Relaxed structures: WReS2Se2

In WReS2Se2, every W atom was replaced by Ti, V or Zr. Each began in the structure of WReS2Se2, and the atoms and the lattice relaxed within its symmetry.

ZrReS2Se2 (P-6m2), held on the lattice of WReS2Se2, relaxed in rev-vdW-DF2 (VASP):
{"group": "P-6m2", "cell": {"a": 3.293, "c": 12.442}, "sites": [["Re", "1c", "1/3", "2/3", 0], ["S", "2g", 0, 0, 0.118], ["Se", "2h", "1/3", "2/3", 0.3524], ["Zr", "1b", 0, 0, 0.5]]}
